Relaxed structures: HfZrPtSe6

In HfZrPtSe6, every Se atom was replaced by S or Te. Each began in the structure of HfZrPtSe6, and the atoms and the lattice relaxed within its symmetry.

HfZrPtSe6 (Cm), relaxed in rVV10:
{"group": "Cm", "cell": {"a": 14.148, "b": 3.8, "c": 8.595, "beta": 105.99}, "sites": [["Hf", "2a", 0.3322, 0, 0.6563], ["Pt", "2a", 0.0053, 0, 0.0165], ["Se", "2a", 0.0297, 0.5, 0.8268], ["Se", "2a", 0.1384, 0, 0.5389], ["Se", "2a", 0.1969, 0, 0.1233], ["Se", "2a", 0.3181, 0.5, 0.875], ["Se", "2a", 0.3641, 0.5, 0.4582], ["Se", "2a", 0.4618, 0, 0.1945], ["Zr", "2a", 0.1535, 0.5, 0.3105]]}

HfZrPtS6 (Cm), relaxed in rVV10:
{"group": "Cm", "cell": {"a": 13.384, "b": 3.659, "c": 8.272, "beta": 105.07}, "sites": [["Hf", "2a", 0.3347, 0, 0.6648], ["Pt", "2a", 0.0024, 0, 0.0087], ["S", "2a", 0.0302, 0.5, 0.8267], ["S", "2a", 0.1408, 0, 0.5343], ["S", "2a", 0.1928, 0, 0.1246], ["S", "2a", 0.3161, 0.5, 0.8737], ["S", "2a", 0.3612, 0.5, 0.4652], ["S", "2a", 0.4643, 0, 0.1857], ["Zr", "2a", 0.1576, 0.5, 0.3164]]}

HfZrPtTe6 (Cm), relaxed in rVV10:
{"group": "Cm", "cell": {"a": 15.387, "b": 4.048, "c": 9.193, "beta": 107.3}, "sites": [["Hf", "2a", 0.3268, 0, 0.6444], ["Pt", "2a", 0.0086, 0, 0.0256], ["Te", "2a", 0.0239, 0.5, 0.8291], ["Te", "2a", 0.135, 0, 0.5443], ["Te", "2a", 0.1989, 0, 0.1213], ["Te", "2a", 0.3228, 0.5, 0.8737], ["Te", "2a", 0.3672, 0.5, 0.4523], ["Te", "2a", 0.4632, 0, 0.2005], ["Zr", "2a", 0.1534, 0.5, 0.3088]]}

HfZrPtS6 (Cm), held on the lattice of HfZrPtSe6, relaxed in r2SCAN+rVV10:
{"group": "Cm", "cell": {"a": 14.155, "b": 3.746, "c": 8.566, "beta": 106.97}, "sites": [["Hf", "2a", 0.3336, 0, 0.6721], ["Pt", "2a", 0.4999, 0.5, 0.0011], ["S", "2a", 0.0192, 0.5, 0.8298], ["S", "2a", 0.1491, 0, 0.5265], ["S", "2a", 0.1783, 0, 0.126], ["S", "2a", 0.3232, 0.5, 0.8713], ["S", "2a", 0.3532, 0.5, 0.4774], ["S", "2a", 0.4782, 0, 0.1717], ["Zr", "2a", 0.1653, 0.5, 0.3239]]}

HfZrPtS6 (Cm), held on the lattice of HfZrPtSe6, relaxed in rVV10:
{"group": "Cm", "cell": {"a": 14.163, "b": 3.802, "c": 8.594, "beta": 106.05}, "sites": [["Hf", "2a", 0.3327, 0, 0.671], ["Pt", "2a", 0.0002, 0, 0.0019], ["S", "2a", 0.0198, 0.5, 0.8268], ["S", "2a", 0.1481, 0, 0.5274], ["S", "2a", 0.1809, 0, 0.1263], ["S", "2a", 0.3216, 0.5, 0.8715], ["S", "2a", 0.3537, 0.5, 0.4754], ["S", "2a", 0.4776, 0, 0.1765], ["Zr", "2a", 0.1654, 0.5, 0.3231]]}
